Computed properties of BTaC2 (P63mc)

BTaC2 was modelled from BVC2 (P63mc; itself made from SiC by substitution) by replacing V by Ta.

Method
Structure relaxed by PBEsol in the program GPAW. Relaxed separately: the machine-learned potential PET-OMat-S, r2SCAN+rVV10 (VASP) and RPBE (our DFT code).

Computing times, on virtual CPUs of a shared Intel Xeon (Granite Rapids) server
Method | k-points | One run
PBEsol (GPAW) | 11×11×3 | 3.9 min on 1 CPU
RPBE (our DFT code) | 11×11×3 | not given
r2SCAN+rVV10 (VASP) | 11×11×3 | not given
PET-OMat-S | n/a | under 1 s on 1 CPU
One run is the wall time to compute the 8-atom cell from scratch, at fixed geometry with those k-points, plus any analysis of its bands, orbitals and charges, which differs between methods.

A machine-learned potential finds that this structure, once disturbed, distorts and gains at least 422 meV per atom. The formation energy's elemental references include diamond-cubic C.

Properties
Property | PBEsol | PET-OMat-S | r2SCAN+rVV10 | RPBE
Band gap (eV) | 0.00 | n/a | 0.46 | 0.30
Formation energy (eV/atom) | 0.544 | 0.542 | 0.453 | 0.460
Volume per atom (Å³) | 10.28 | 10.78 | 10.58 | 10.79
Harmonic-mean electron mass (m_e) | n/a | n/a | 0.123 | 0.095
Harmonic-mean hole mass (m_e) | n/a | n/a | n/a | 0.12
Highest TO phonon at Γ (cm⁻¹) | 857 | 837 | n/a | 849

It has no band gap in PBEsol.

Stability
At 0 K, PBEsol finds it unstable, with imaginary vibration at the zone centre (down to 85i cm⁻¹). In PBEsol it is unstable against its elements.

Structure
The crystal is hexagonal, P63mc (No. 186), with a = 3.111 Å, c = 9.817 Å. Its sites are B 2b (1/3, 2/3, 0.442); C 2b (1/3, 2/3, 0.276), 2a (0, 0, 0.476); Ta 2a (0, 0, 0.181). Ta has 4 C at 2.01 to 2.02 Å; B has 4 C at 1.63 to 1.83 Å.